Relaxed structures: NbAsP

Films of NbAsP with (100) faces were cut to different thicknesses. Each has the bulk's composition, and bare surfaces. Indices refer to the conventional cell of the ordered crystal (C2/m). The in-plane lattice was held at the bulk's, and all atoms relaxed.

NbAsP (C2/m), relaxed in r2SCAN (VASP):
{"group": "C2/m", "cell": {"a": 9.176, "b": 3.374, "c": 7.642, "beta": 120.29}, "sites": [["As", "4i", 0.0951, 0.5, 0.8938], ["Nb", "4i", 0.1637, 0, 0.2092], ["P", "4i", 0.1309, 0, 0.5275]]}

The (100) surface of NbAsP (C2/m), 4.0 Å film, relaxed in r2SCAN (VASP):
6
Lattice="3.3735 0 0 0 7.6421 0 0 0 15.5806" pbc="T T F"
As 0 6.437 6.648
Nb 1.687 4.476 6.802
P 1.687 2.107 6.998
P 1.687 0.889 8.583
Nb 1.687 6.162 8.778
As 0 4.201 8.932

The (100) surface of NbAsP (C2/m), 4.0 Å film, relaxed in PBEsol (GPAW):
6
Lattice="3.3195 0 0 0 7.5691 0 0 0 15.5806" pbc="T T F"
As 0 6.466 6.737
Nb 1.66 4.459 6.769
P 1.66 2.091 6.972
P 1.66 0.876 8.609
As 0 4.07 8.844
Nb 1.66 6.077 8.812

The (100) surface of NbAsP (C2/m), 7.9 Å film, relaxed in r2SCAN (VASP):
12
Lattice="3.3735 0 0 0 7.6421 0 0 0 19.5324" pbc="T T F"
Nb 1.687 4.316 6.614
As 0 6.341 6.808
P 1.687 1.999 6.965
As 0 4.023 8.574
P 1.687 1.072 8.919
Nb 1.687 6.131 8.952
Nb 0 2.184 10.58
P 0 7.243 10.613
As 1.687 4.292 10.958
P 0 6.316 12.568
As 1.687 1.973 12.725
Nb 0 3.998 12.919

The (100) surface of NbAsP (C2/m), 7.9 Å film, relaxed in PBEsol (GPAW):
12
Lattice="3.3195 0 0 0 7.5691 0 0 0 19.5324" pbc="T T F"
Nb 1.66 4.285 6.599
As 0 6.336 6.853
P 1.66 1.962 6.952
As 0 3.936 8.555
P 1.66 1.04 8.951
Nb 1.66 6.056 8.953
Nb 0 2.179 10.579
P 0 7.195 10.582
As 1.66 4.299 10.978
P 0 6.273 12.58
As 1.66 1.899 12.68
Nb 0 3.95 12.934

The (100) surface of NbAsP (C2/m), 11.9 Å film, relaxed in r2SCAN (VASP):
18
Lattice="3.3735 0 0 0 7.6421 0 0 0 23.4843" pbc="T T F"
Nb 1.687 4.344 6.602
P 1.687 2.025 6.903
As 0 6.356 6.854
As 0 4.024 8.565
P 1.687 1.052 8.854
Nb 1.687 6.117 9.016
Nb 0 2.127 10.481
P 0 7.192 10.687
As 1.687 4.247 10.974
As 1.687 1.745 12.51
P 0 6.442 12.798
Nb 0 3.865 13.004
Nb 1.687 7.517 14.469
P 1.687 4.94 14.63
As 0 1.968 14.92
P 1.687 3.967 16.582
As 0 7.278 16.63
Nb 1.687 1.648 16.882

The (100) surface of NbAsP (C2/m), 11.9 Å film, relaxed in PBEsol (GPAW):
18
Lattice="3.3195 0 0 0 7.5691 0 0 0 23.4843" pbc="T T F"
Nb 1.66 4.314 6.592
P 1.66 1.99 6.91
As 0 6.347 6.901
As 0 3.939 8.548
P 1.66 1.015 8.898
Nb 1.66 6.039 9.014
Nb 0 2.115 10.492
P 0 7.136 10.675
As 1.66 4.237 10.979
As 1.66 1.698 12.505
P 0 6.367 12.809
Nb 0 3.82 12.992
Nb 1.66 7.465 14.47
P 1.66 4.919 14.587
As 0 1.995 14.936
P 1.66 3.944 16.575
As 0 7.156 16.584
Nb 1.66 1.62 16.893

The (100) surface of NbAsP (C2/m), 15.8 Å film, relaxed in r2SCAN (VASP):
24
Lattice="3.3735 0 0 0 7.6421 0 0 0 27.4362" pbc="T T F"
Nb 1.687 4.338 6.594
As 0 6.347 6.843
P 1.687 2.022 6.895
As 0 4.021 8.559
P 1.687 1.054 8.851
Nb 1.687 6.113 9.01
Nb 0 2.135 10.472
P 0 7.193 10.656
As 1.687 4.251 10.989
As 1.687 1.748 12.507
P 0 6.421 12.745
Nb 0 3.845 13.039
Nb 1.687 7.465 14.398
P 1.687 4.89 14.691
As 0 1.92 14.929
As 0 7.06 16.447
P 1.687 4.118 16.78
Nb 1.687 1.533 16.964
Nb 0 5.198 18.426
P 0 2.614 18.585
As 1.687 7.29 18.877
P 0 1.646 20.541
As 1.687 4.964 20.593
Nb 0 6.973 20.843

The (100) surface of NbAsP (C2/m), 15.8 Å film, relaxed in PBEsol (GPAW):
24
Lattice="3.3195 0 0 0 7.5691 0 0 0 27.4362" pbc="T T F"
Nb 1.66 4.31 6.589
P 1.66 1.988 6.906
As 0 6.344 6.896
As 0 3.942 8.547
P 1.66 1.022 8.9
Nb 1.66 6.039 9.014
Nb 0 2.13 10.491
P 0 7.145 10.649
As 1.66 4.248 11.004
As 1.66 1.707 12.507
P 0 6.35 12.759
Nb 0 3.805 13.034
Nb 1.66 7.398 14.402
P 1.66 4.852 14.678
As 0 1.926 14.929
As 0 6.955 16.433
P 1.66 4.057 16.787
Nb 1.66 1.503 16.945
Nb 0 5.164 18.422
P 0 2.611 18.536
As 1.66 7.261 18.889
P 0 1.646 20.53
As 1.66 4.859 20.54
Nb 0 6.892 20.847
